Relaxed structures: TiSn2S6

In a sheet of TiSn2S6, every Ti atom was replaced by Zr or Hf. Each began in the structure of TiSn2S6, and the atoms and the in-plane lattice relaxed within its symmetry.

A sheet of ZrSn2S6, held on the lattice of TiSn2S6, relaxed in PBE (Quantum ESPRESSO):
9
Lattice="-9.6626 -0.0032 0 0.6737 -3.5417 0 0 0 15.9579" pbc="T T F"
S -3.771 -2.552 6.491
S -7.243 -1.378 6.457
S -1.009 -0.192 6.485
Sn -5.885 -2.954 7.952
Zr 0.337 -1.771 7.979
Sn -3.104 -0.59 8.006
S -7.98 -3.353 9.473
S -1.746 -2.167 9.501
S -5.218 -0.993 9.467

A sheet of ZrSn2S6, held on the lattice of TiSn2S6, relaxed in PBEsol (VASP):
9
Lattice="-9.5202 -0.0019 0 0.6643 -3.4919 0 0 0 15.9579" pbc="T T F"
S -3.713 -2.515 6.495
S -7.137 -1.358 6.454
S -0.998 -0.19 6.484
Sn -5.798 -2.912 7.948
Zr 0.332 -1.746 7.979
Sn -3.058 -0.582 8.01
S -7.857 -3.304 9.474
S -1.719 -2.136 9.504
S -5.143 -0.978 9.463
